Relaxed structures: NiFe

The amount of Ge in NiFe was varied, by putting it in place of one Ni atom in cells of 32, 16 and 8 atoms. In each cell the atoms and the lattice relaxed.

NiFe (P4/mmm), spin-polarized, relaxed in HSE06 (doubtful: it relaxed to a cell whose proportions differ from the given one's by over 8%):
{"group": "P4/mmm", "cell": {"a": 2.673, "c": 3.34}, "sites": [["Fe", "1a", 0, 0, 0], ["Ni", "1d", 0.5, 0.5, 0.5]]}

NiFe (P4/mmm), spin-polarized, relaxed in HSE12 (doubtful: it relaxed to a cell whose proportions differ from the given one's by over 8%):
{"group": "P4/mmm", "cell": {"a": 2.696, "c": 3.315}, "sites": [["Fe", "1a", 0, 0, 0], ["Ni", "1d", 0.5, 0.5, 0.5]]}

Ge substituting for Ni in NiFe (P4/mmm), 6.25% Ge, spin-polarized, relaxed in r2SCAN:
{"group": "I4/mmm", "cell": {"a": 10.013, "c": 7.179}, "sites": [["Fe", "16k", 0.1248, 0.3752, 0.25], ["Fe", "16m", 0.1267, 0.1267, 0.2572], ["Ge", "2a", 0, 0, 0], ["Ni", "2b", 0, 0, 0.5], ["Ni", "4c", 0, 0.5, 0], ["Ni", "8h", 0.2487, 0.2487, 0], ["Ni", "8i", 0, 0.2495, 0], ["Ni", "8j", 0, 0.2515, 0.5]]}

Ge substituting for Ni in NiFe (P4/mmm), 6.25% Ge, spin-polarized, relaxed in PBEsol:
{"group": "I4/mmm", "cell": {"a": 9.873, "c": 7.116}, "sites": [["Fe", "16k", 0.1248, 0.3752, 0.25], ["Fe", "16m", 0.1264, 0.1264, 0.2548], ["Ge", "2a", 0, 0, 0], ["Ni", "2b", 0, 0, 0.5], ["Ni", "4c", 0, 0.5, 0], ["Ni", "8h", 0.2494, 0.2494, 0], ["Ni", "8i", 0, 0.251, 0], ["Ni", "8j", 0, 0.2512, 0.5]]}

Ge substituting for Ni in NiFe (P4/mmm), 12.5% Ge, spin-polarized, relaxed in r2SCAN:
{"group": "I4/mmm", "cell": {"a": 7.077, "c": 7.262}, "sites": [["Fe", "16n", 0, 0.2532, 0.256], ["Ge", "2a", 0, 0, 0], ["Ni", "2b", 0, 0, 0.5], ["Ni", "4c", 0, 0.5, 0], ["Ni", "8h", 0.2489, 0.2489, 0]]}

Ge substituting for Ni in NiFe (P4/mmm), 12.5% Ge, spin-polarized, relaxed in PBEsol:
{"group": "I4/mmm", "cell": {"a": 6.97, "c": 7.185}, "sites": [["Fe", "16n", 0, 0.2522, 0.2537], ["Ge", "2a", 0, 0, 0], ["Ni", "2b", 0, 0, 0.5], ["Ni", "4c", 0, 0.5, 0], ["Ni", "8h", 0.2496, 0.2496, 0.5]]}

Ge substituting for Ni in NiFe (P4/mmm), 25% Ge, spin-polarized, relaxed in r2SCAN:
{"group": "I4/mmm", "cell": {"a": 5.001, "c": 7.404}, "sites": [["Fe", "8f", 0.25, 0.25, 0.25], ["Ge", "2b", 0, 0, 0.5], ["Ni", "2a", 0, 0, 0], ["Ni", "4c", 0, 0.5, 0]]}

Ge substituting for Ni in NiFe (P4/mmm), 25% Ge, spin-polarized, relaxed in PBEsol:
{"group": "I4/mmm", "cell": {"a": 4.906, "c": 7.368}, "sites": [["Fe", "8f", 0.25, 0.25, 0.25], ["Ge", "2b", 0, 0, 0.5], ["Ni", "2a", 0, 0, 0], ["Ni", "4c", 0, 0.5, 0]]}

Ge substituting for Ni in NiFe (P4/mmm), 25% Ge, spin-polarized, relaxed in HSE06:
{"group": "I4/mmm", "cell": {"a": 5.022, "c": 7.594}, "sites": [["Fe", "8f", 0.25, 0.25, 0.25], ["Ge", "2b", 0, 0, 0.5], ["Ni", "2a", 0, 0, 0], ["Ni", "4c", 0, 0.5, 0]]}

Ge substituting for Ni in NiFe (P4/mmm), 25% Ge, spin-polarized, relaxed in HSE12:
{"group": "I4/mmm", "cell": {"a": 5.019, "c": 7.645}, "sites": [["Fe", "8f", 0.25, 0.25, 0.25], ["Ge", "2b", 0, 0, 0.5], ["Ni", "2a", 0, 0, 0], ["Ni", "4c", 0, 0.5, 0]]}
